Relaxed structures: SnGeSi2O8

The amount of N in SnGeSi2O8 was varied, by putting it in place of one O atom (site 2 of 8) in cells of 24 and 12 atoms. In each cell the atoms and the lattice relaxed.

N substituting for O (site 2 of 8) in SnGeSi2O8 (Pm), 6.25% N, spin-polarized, relaxed in r2SCAN (VASP):
24
Lattice="-4.3785 2.872 -0.0005 4.3785 2.872 0.0005 -0.001 2.872 -8.8699" pbc="T T T"
O -0.803 4.308 -8.125
O -0.822 7.18 -8.104
O -3.107 5.737 -7.657
O 1.272 5.751 -7.657
Ge -2.198 4.308 -6.805
Ge 2.189 4.308 -6.816
O -1.368 2.877 -5.947
O -1.368 5.739 -5.947
O -3.447 4.308 -5.372
O 0.943 4.308 -5.375
Sn -0.008 2.875 -4.377
Sn -0.008 5.741 -4.377
O -0.985 4.308 -3.376
O 3.393 4.308 -3.386
O -2.964 2.878 -2.872
O 1.415 2.866 -2.871
Si -2.202 4.308 -2.061
Si 2.22 4.308 -2.084
O -1.315 2.881 -1.275
O 3.064 2.863 -1.274
O 0.851 1.436 -0.853
N 0.87 4.308 -0.853
Si -0.005 2.863 -0.053
Si -0.005 5.753 -0.053

N substituting for O (site 2 of 8) in SnGeSi2O8 (Pm), 6.25% N, spin-polarized, relaxed in PBEsol (VASP):
24
Lattice="-4.3866 2.8788 -0.0028 4.3866 2.8788 0.0028 -0.0057 2.8788 -8.8966" pbc="T T T"
O -0.805 4.318 -8.155
O -0.826 7.197 -8.135
O -3.117 5.751 -7.679
O 1.27 5.764 -7.676
Ge -2.201 4.318 -6.832
Ge 2.193 4.318 -6.837
O -1.371 2.883 -5.972
O -1.371 5.753 -5.972
O -3.452 4.318 -5.384
O 0.945 4.318 -5.383
Sn -0.012 2.881 -4.389
Sn -0.012 5.755 -4.389
O -0.999 4.318 -3.394
O 3.392 4.318 -3.396
O -2.976 2.884 -2.873
O 1.411 2.874 -2.871
Si -2.207 4.318 -2.065
Si 2.216 4.318 -2.081
O -1.319 2.889 -1.282
O 3.068 2.868 -1.28
O 0.853 1.439 -0.853
N 0.873 4.318 -0.851
Si -0.001 2.874 -0.058
Si -0.001 5.762 -0.058

N substituting for O (site 2 of 8) in SnGeSi2O8 (Pm), 12.5% N, spin-polarized, relaxed in r2SCAN (VASP):
12
Lattice="0 -2.8838 0 -4.3992 0 0.0042 0.0085 0 -8.8757" pbc="T T T"
O -0.828 -1.442 -8.105
O -3.122 0 -7.65
Ge -2.2 -1.442 -6.805
O -1.384 0 -5.933
O -3.465 -1.442 -5.382
Sn 0 0 -4.385
O -0.966 -1.442 -3.378
O -2.956 0 -2.895
Si -2.173 -1.442 -2.085
O -1.312 0 -1.282
N -3.531 -1.442 -0.848
Si -0.013 0 -0.048

N substituting for O (site 2 of 8) in SnGeSi2O8 (Pm), 12.5% N, spin-polarized, relaxed in PBEsol (VASP):
12
Lattice="0 -2.8911 0 -4.4085 0 0.0001 0.0002 0 -8.8969" pbc="T T T"
O -0.832 -1.446 -8.131
O -3.134 0 -7.669
Ge -2.205 -1.446 -6.827
O -1.391 0 -5.953
O -3.475 -1.446 -5.393
Sn -0.006 0 -4.394
O -0.98 -1.446 -3.392
O -2.971 0 -2.895
Si -2.184 -1.446 -2.084
O -1.318 0 -1.289
N -3.537 -1.446 -0.85
Si -0.006 0 -0.056
